Computed properties of FeGe3SeSTe2 (Pm)

FeGe3SeSTe2 was modelled from SnGe3Se2Te2 (Pm; itself made from GeTe by substitution) by replacing 50% of the Se by S in an ordered pattern, then replacing Sn by Fe.

How was it computed?
We optimised the atoms and lattice with plane-wave PBE in our DFT code, keeping the symmetry. For comparison we relaxed it with the machine-learned potential PET-OMat-S.

Computing times, on virtual CPUs of a shared Intel Xeon (Granite Rapids) server
Method | k-points | One run
PBE (our DFT code) | 6×9×5 | 2.3 min on 8 CPUs
PET-OMat-S | n/a | under 1 s on 1 CPU
One run is the wall time to compute the 8-atom cell from scratch, at fixed geometry with those k-points, plus any analysis of its bands, orbitals and charges, which differs between methods.

A machine-learned potential finds that this structure, once disturbed, distorts and gains at least 13 meV per atom. The density of states is a broadened average over interpolated bands, and can be 20% or more from the value at the Fermi level itself. The formation energy's elemental references include the S8 molecule. Bulk FeGe3SeSTe2 was computed with parallel spins. At its relaxed geometry under PBE, the lower of two antiparallel starts ends about 70 meV per magnetic atom lower, so the moment, gap and stability given are not the ground state's.

Where are the atoms?
The crystal is monoclinic (Pm). Its primitive cell in fractional coordinates:
a, b, c = 5.974, 4.009, 8.396 Å; α, β, γ = 90°, 90.24°, 90°
Ge 0.954 0 0.0283
Ge 0.9878 0 0.5018
Ge 0.5044 0.5 0.7111
S 0.5503 0 0.0358
Se 0.9949 0.5 0.2417
Fe 0.5883 0.5 0.183
Te 0.501 0 0.4747
Te 0.0033 0.5 0.7395

What does the calculation predict?
Property | Method and value
Formation energy (eV/atom) | PBE gives −0.031, PET-OMat-S gives −0.033
Spin moment per atom (μB) | PBE gives 0.50
Volume per atom (Å³) | PBE gives 25.14, PET-OMat-S gives 25.38
Density of states at E_F (states/eV per atom) | PBE gives 0.35

It has no band gap in PBE, and the states at the Fermi level are mainly Fe d. Local-orbital PBE in the program CP2K has no result, as it didn't converge within the allowed steps.

What is known of its stability?
At 0 K, PET-OMat-S finds it unstable against strain.